Lu3CuO6 (P-1)

The starting structure is a calculated one, made by putting other elements into a structure from the Materials Project or the Crystallography Open Database and relaxing it with the learned potential PET-OMat.

Our DFT code relaxed the cell in HSE06, with our DFT code's soft PAW datasets, plane waves to 420 eV, Gaussian smearing of 0.02 eV, and energies, forces and stresses corrected to twice the k-points along each axis by r2SCAN's change. That geometry also served for the hybrid DD-r2SCANH+SOC (our DFT code). A copy was also relaxed with r2SCAN (our DFT code).

Computing times, on virtual CPUs of a shared AMD EPYC server
Method | k-points | One run
HSE06 (our DFT code) | 5×3×3 | 98 s on 1 CPU
r2SCAN (our DFT code) | 7×5×4 | 96 s on 1 CPU
r2SCAN+D4 (our DFT code) | 7×5×4 | 42 s on 1 CPU
TASK (GPAW) | 7×5×4 | not given
DD-r2SCANH+SOC (our DFT code) | 4×3×2 | 4.8 min on 2 CPUs
One run is the wall time to compute the 10-atom cell from scratch, at fixed geometry with those k-points, plus any analysis of its bands, orbitals and charges, which differs between methods. One run of DD-r2SCANH+SOC (our DFT code) leaves out the run for its permittivity. Semilocal runs correct the energies, forces and stresses of HSE06 (our DFT code) for a coarse k-mesh, and a single run's time leaves them out.

DD-r2SCANH is a dielectric-dependent global hybrid on r2SCAN, whose share of exact exchange is 1/ε∞. By the cell's electronic permittivity in r2SCAN, 1/ε∞ is 17.6%. The HSE06 k-mesh is coarse, which can put its gap about 0.05 eV off.

Method | Band gap (eV) | Formation energy (eV/atom) | Volume per atom (Å³) | Harmonic-mean electron mass (m_e)
HSE06 | 2.02 | −2.854 | 12.28 | n/a
r2SCAN | 0.64 | −3.057 | 12.19 | 1.665
DD-r2SCANH+SOC | 2.26 | n/a | n/a | n/a

In HSE06 the gap is indirect.

At 0 K, HSE06 finds no imaginary vibration at the zone centre.

The crystal is triclinic (P-1). Its primitive cell in POSCAR format:
Lu3CuO6
1.0
3.4725 0.0047 0.0044
-0.1733 5.3167 -0.0021
-1.428 -0.0789 6.652
O Cu Lu
6 1 3
Direct
0.1207 0.8119 0.2976
0.8793 0.1881 0.7024
0.1538 0.2993 0.3949
0.8462 0.7007 0.6051
0.4748 0.7415 0.9733
0.5252 0.2585 0.0267
0 0 0.5
0 0 0
0.392 0.4663 0.7315
0.608 0.5337 0.2685

Cu has 4 O at 1.82 to 1.86 Å.